Computed properties of Ta4InAlC2 (P-6m2)

Ta4InAlC2 was derived from Ti4InAlC2 (P-6m2; itself made from Ti2AlN by substitution) by replacing Ti by Ta.

We optimised the atoms and lattice with plane-wave PBE in GPAW, keeping the symmetry. For comparison we relaxed it with the machine-learned potential PET-OMat-S and PBEsol (VASP).

Computing times, on virtual CPUs of a shared server
Method | k-points | One run
PBE (GPAW) | 14×14×3 | 2.4 min on 2 CPUs
PBEsol (VASP) | 14×14×3 | not given
r2SCAN (VASP) | 14×14×3 | not given
PET-OMat-S | n/a | under 1 s on 1 CPU
One run is the wall time to compute the 8-atom cell from scratch, at fixed geometry with those k-points, plus any analysis of its bands, orbitals and charges, which differs between methods.

The density of states is a broadened average over interpolated bands, and can be 20% or more from the value at the Fermi level itself. The formation energy's elemental references include diamond-cubic C.

Formation energy (eV/atom): PBE gives −0.489, PET-OMat-S gives −0.485, PBEsol gives −0.510
Volume per atom (Å³): PBE gives 15.11, PET-OMat-S gives 15.17, PBEsol gives 14.71
Bulk modulus (GPa): PET-OMat-S gives 178
Density of states at E_F (states/eV per atom): PBE gives 0.40, PBEsol gives 0.38

It has no band gap in PBE, and the states at the Fermi level are mainly Ta d.

At 0 K, PET-OMat-S finds no imaginary vibration in a supercell of 32 atoms.

{"space_group": "P-6m2 (No. 187)", "abc_angstrom": [3.13, 3.13, 14.253], "angles": [90, 90, 120], "sites": [["C", "2h", 0.3333, 0.6667, 0.243], ["Al", "1a", 0, 0, 0], ["Ta", "2i", 0.6667, 0.3333, 0.1559], ["Ta", "2g", 0, 0, 0.3291], ["In", "1f", 0.6667, 0.3333, 0.5]]}